Computed properties of Ba2LaZrO6 (C2/m)

The starting structure is a calculated one from the Alexandria database (agm002175429).

How was it computed?
Our DFT code relaxed the cell in r2SCAN, with our DFT code's soft PAW datasets, plane waves to 500 eV, Gaussian smearing of 0.1 eV. A copy was also relaxed with the hybrid HSE06 (our DFT code), PBEsol (our DFT code) and the machine-learned potential MACE-MPA-0.

Computing times, on virtual CPUs of a shared AMD EPYC server
Method | k-points | One run
r2SCAN (our DFT code) | 6×6×6 | 77 s on 1 CPU
r2SCAN (VASP) | 6×6×6 | not given
PBEsol (our DFT code) | 6×6×6 | 57 s on 1 CPU
v2-sregTM (VASP) | 6×6×6 | not given
TPSS (VASP) | 6×6×6 | not given
HSE06 (our DFT code) | 6×6×6 | 83 s on 4 CPUs
MACE-MPA-0 | n/a | under 1 s on 1 CPU
One run is the wall time to compute the 10-atom cell from scratch, at fixed geometry with those k-points, plus any analysis of its bands, orbitals and charges, which differs between methods.

HSE06 tends to make a metal's bands too wide and its moments too large, so a GGA is often nearer to measurement. The density of states is a broadened average over interpolated bands, and can be 20% or more from the value at the Fermi level itself.

Where are the atoms?
{"space_group": "C2/m (No. 12)", "abc_angstrom": [10.676, 6.165, 6.242], "angles": [90, 124.92, 90], "sites": [["O", "4i", 0.2673, 0, 0.1845], ["O", "8j", 0.0476, 0.2619, 0.3154], ["Zr", "2d", 0, 0.5, 0.5], ["Ba", "4i", 0.2476, 0, 0.7372], ["La", "2a", 0, 0, 0]]}

What does the calculation predict?
Property | r2SCAN | HSE06 | PBEsol | MACE-MPA-0
Formation energy (eV/atom) | −3.188 | −2.939 | −3.007 | −3.071
Volume per atom (Å³) | 16.84 | 16.77 | 16.40 | 17.33
Bulk modulus (GPa) | n/a | 103 | 110 | 92
Density of states at E_F (states/eV per atom) | 1.05 | 0.85 | 0.97 | n/a
Shear modulus (GPa) | n/a | 46 | 43 | 31
Debye temperature from elasticity (K) | n/a | 360 | 348 | 300
Highest phonon at Γ (cm⁻¹) | 679 | 675 | 673 | 626

It has no band gap in r2SCAN, and the states at the Fermi level are mainly O p. It has none in HSE06 either.

What is known of its stability?
At 0 K, r2SCAN finds no imaginary vibration at the zone centre.